Crystal record: MnSn2O2Cl2 (C2/m)

The starting structure is a calculated one from the Alexandria database (agm004544415).

Structure relaxed by r2SCAN+rVV10 in our DFT code. Also run on that structure: the hybrid HSE06 (our DFT code). Relaxed separately: rVV10 (our DFT code).

Computing times, on virtual CPUs of a shared AMD EPYC server
Method | k-points | One run
r2SCAN+rVV10 (our DFT code) | 8×8×8 | 2.1 min on 2 CPUs
r2SCAN+rVV10 (VASP) | 8×8×8 | not given
rVV10 (our DFT code) | 8×8×8 | 2.2 min on 1 CPU
r2SCAN (our DFT code) | 8×8×8 | 3.2 min on 4 CPUs
SCAN+rVV10 (VASP) | 8×8×8 | not given
HSE06 (our DFT code) | 4×4×4 | 80 s on 2 CPUs
HSEsol (our DFT code) | 4×4×4 | 85 s on 2 CPUs
PBEsol+DMFT (w2dynamics) | 10×10×10 | not given
One run is the wall time to compute the 7-atom cell from scratch, at fixed geometry with those k-points, plus any analysis of its bands, orbitals and charges, which differs between methods. Semilocal runs correct the energies, forces and stresses of HSE06 (our DFT code) and HSEsol (our DFT code) for a coarse k-mesh, and a single run's time leaves them out. DMFT's k-points and times are for primitive cells, which can have fewer atoms, and one run covers its bands and all the iterations of its loop.

The formation energy's elemental references include antiferromagnetic fcc Mn. The HSE06 k-mesh is coarse, which can put its gap about 0.05 eV off. Bulk MnSn2O2Cl2 was computed with parallel spins. At its relaxed geometry under rVV10, the lower of two antiparallel starts ends about 25 meV per magnetic atom lower, so the moment, gap and stability given are not the ground state's.

{"space_group": "C2/m (No. 12)", "abc_angstrom": [12.052, 3.579, 7.889], "angles": [90, 124.81, 90], "sites": [["O", "4i", 0.192, 0, 0.057], ["Cl", "4i", 0.5792, 0, 0.2766], ["Mn", "2a", 0, 0, 0], ["Sn", "4i", 0.1843, 0, 0.7726]]}

Mn has 4 Cl at 2.55 and 2 O at 2.09 Å; Sn has 3 O at 2.19 to 2.22 Å.

Property | r2SCAN+rVV10 | HSE06 | rVV10
Band gap (eV) | 1.66 | 2.71 | 0.74
Formation energy (eV/atom) | −1.555 | n/a | −1.406
Spin moment per atom (μB) | 0.71 | 0.71 | 0.71
Volume per atom (Å³) | 19.96 | n/a | 20.31
Bulk modulus (GPa) | n/a | n/a | 35
Harmonic-mean electron mass (m_e) | 0.441 | 0.421 | 0.413

In r2SCAN+rVV10 the conduction edge is mainly Sn p. Local-orbital vdW-DF-cx in the program SIESTA disagrees on the harmonic-mean electron mass, giving 0.711 m_e. Dynamical mean-field theory (PBEsol+DMFT in w2dynamics; U = 6.8 eV and J = 0.76 eV on Mn d; a static U of 4 eV on Cl p and 8 eV on O p) describes the paramagnet at 600 K. Such results depend on U and J, and a gap is typically 0.6 eV off. The paramagnet is an insulator, whose states are 21% Mn d just below the gap and 0% just above. It has a gap of about 2.7 eV and unscreened d moments of up to 4.8 μB.

At 0 K, rVV10 finds no imaginary vibration at the zone centre.